Relaxed structures: Si4GeC3

One point defect at a time was put into Si4GeC3: Ge vacancy; Si-on-C antisite. The perfect cell has 64 atoms. Its lattice was held, and the atoms relaxed.

A neutral Ge vacancy in Si4GeC3 (P-43m), 64-atom cell, relaxed in r2SCAN (VASP):
{"group": "P-43m", "cell": {"a": 9.319}, "sites": [["C", "12i", 0.0022, 0.2448, 0.7552], ["C", "12i", 0.2496, 0.2496, 0.5004], ["Ge", "1b", 0.5, 0.5, 0.5], ["Ge", "3c", 0, 0.5, 0.5], ["Ge", "3d", 0, 0, 0.5], ["Si", "4e", 0.1316, 0.1316, 0.1316], ["Si", "4e", 0.3634, 0.3634, 0.6366], ["Si", "12i", 0.1364, 0.1364, 0.6366], ["Si", "12i", 0.1385, 0.3616, 0.3616]]}

A neutral Si-on-C antisite in Si4GeC3 (P-43m), 64-atom cell, relaxed in r2SCAN (VASP):
{"group": "P-42m", "cell": {"a": 9.319, "c": 9.319}, "sites": [["C", "1b", 0.5, 0.5, 0.5], ["C", "1c", 0, 0, 0.5], ["C", "1d", 0.5, 0.5, 0], ["C", "2e", 0, 0.5, 0], ["C", "2f", 0, 0.5, 0.5], ["C", "8o", 0.0006, 0.2567, 0.7416], ["C", "8o", 0.2499, 0.4998, 0.2488], ["Ge", "4n", 0.2496, 0.2496, 0.0019], ["Ge", "4n", 0.2522, 0.2522, 0.5003], ["Si", "1a", 0, 0, 0], ["Si", "4n", 0.1152, 0.1152, 0.3667], ["Si", "4n", 0.129, 0.129, 0.8385], ["Si", "4n", 0.3862, 0.3862, 0.8655], ["Si", "4n", 0.3866, 0.3866, 0.3623], ["Si", "8o", 0.1125, 0.3864, 0.1366], ["Si", "8o", 0.1146, 0.39, 0.6326]]}

A neutral Si-on-C antisite in Si4GeC3 (P-43m), 64-atom cell, relaxed in PBE (GPAW):
{"group": "P-42m", "cell": {"a": 9.392, "c": 9.392}, "sites": [["C", "1b", 0.5, 0.5, 0.5], ["C", "1c", 0, 0, 0.5], ["C", "1d", 0.5, 0.5, 0], ["C", "2e", 0, 0.5, 0], ["C", "2f", 0, 0.5, 0.5], ["C", "8o", 0.0005, 0.2566, 0.741], ["C", "8o", 0.2494, 0.4999, 0.7515], ["Ge", "4n", 0.2486, 0.2486, 0.0031], ["Ge", "4n", 0.2526, 0.2526, 0.4998], ["Si", "1a", 0, 0, 0], ["Si", "4n", 0.1143, 0.1143, 0.3665], ["Si", "4n", 0.1287, 0.1287, 0.8352], ["Si", "4n", 0.3866, 0.3866, 0.8629], ["Si", "4n", 0.388, 0.388, 0.3609], ["Si", "8o", 0.111, 0.3877, 0.1378], ["Si", "8o", 0.1139, 0.3911, 0.6331]]}
